Relaxed structures: Ti

The amount of Hf in Ti was varied, by putting it in place of one Ti atom (11-fold site) in cells of 36, 18 and 9 atoms. In each cell the atoms and the lattice relaxed.

Hf substituting for Ti (11-fold site) in Ti (P6/mmm), 2.78% Hf, relaxed in PBEsol (VASP):
{"group": "P-6m2", "cell": {"a": 9.044, "c": 8.397}, "sites": [["Hf", "1a", 0, 0, 0], ["Ti", "1d", "1/3", "2/3", 0.5], ["Ti", "1e", "2/3", "1/3", 0], ["Ti", "2g", 0, 0, 0.338], ["Ti", "2h", "1/3", "2/3", 0.1675], ["Ti", "2i", "2/3", "1/3", 0.3334], ["Ti", "3j", 0.1703, 0.3406, 0], ["Ti", "3j", 0.5007, 0.0014, 0], ["Ti", "3k", 0.3348, 0.1674, 0.5], ["Ti", "6n", 0.0005, 0.5002, 0.3336], ["Ti", "6n", 0.1664, 0.3327, 0.3335], ["Ti", "6n", 0.3363, 0.1681, 0.1677]]}

Hf substituting for Ti (11-fold site) in Ti (P6/mmm), 5.56% Hf, relaxed in PBEsol (VASP):
{"group": "R32", "cell": {"a": 7.851, "c": 16.848}, "sites": [["Hf", "3a", 0, 0, 0], ["Ti", "3b", 0, 0, 0.5], ["Ti", "6c", 0, 0, 0.1697], ["Ti", "6c", 0, 0, 0.3342], ["Ti", "9d", 0, 0.3409, 0], ["Ti", "9e", 0, 0.3339, 0.5], ["Ti", "18f", 0.0005, 0.6647, 0.0838]]}

Hf substituting for Ti (11-fold site) in Ti (P6/mmm), 11.1% Hf, relaxed in PBEsol (VASP):
{"group": "R32", "cell": {"a": 7.898, "c": 8.464}, "sites": [["Hf", "3a", 0, 0, 0], ["Ti", "6c", 0, 0, 0.3379], ["Ti", "9d", 0, 0.3413, 0], ["Ti", "9e", 0, 0.6687, 0.5]]}
